CuAu7 (Fm-3m)

CuAu7 was modelled from Cu (Fm-3m) by replacing 87.5% of the Cu by Au in an ordered pattern.

How was it computed?
Structure relaxed by PBE in the program VASP. Relaxed separately: the machine-learned potential MACE-MPA-0.

Computing times, on virtual CPUs of a shared server
Method | k-points | One run
PBE (VASP) | 8×8×8 | not given
r2SCAN (GPAW) | 8×8×8 | 4.4 min on 8 CPUs
MACE-MPA-0 | n/a | under 1 s on 1 CPU
One run is the wall time to compute the 8-atom cell from scratch, at fixed geometry with those k-points, plus any analysis of its bands, orbitals and charges, which differs between methods.

The density of states is a broadened average over interpolated bands, and can be 20% or more from the value at the Fermi level itself.

Where are the atoms?
The crystal is cubic (Fm-3m). Its primitive cell in fractional coordinates:
a, b, c = 5.808, 5.808, 5.808 Å; α, β, γ = 60°, 60°, 60°
Au 0 0 0
Au 0 0 0.5
Au 0 0.5 0
Au 0 0.5 0.5
Au 0.5 0 0
Au 0.5 0 0.5
Au 0.5 0.5 0
Cu 0.5 0.5 0.5

What does the calculation predict?
Method | Formation energy (eV/atom) | Bulk modulus (GPa) | Density of states within 0.4 eV of E_F (states/eV per atom) | Shear modulus (GPa)
PBE | −0.002 | n/a | 0.32 | n/a
MACE-MPA-0 | 0.007 | 133 | n/a | 22

What is known of its stability?
At 0 K, PBE finds no imaginary vibration at the zone centre.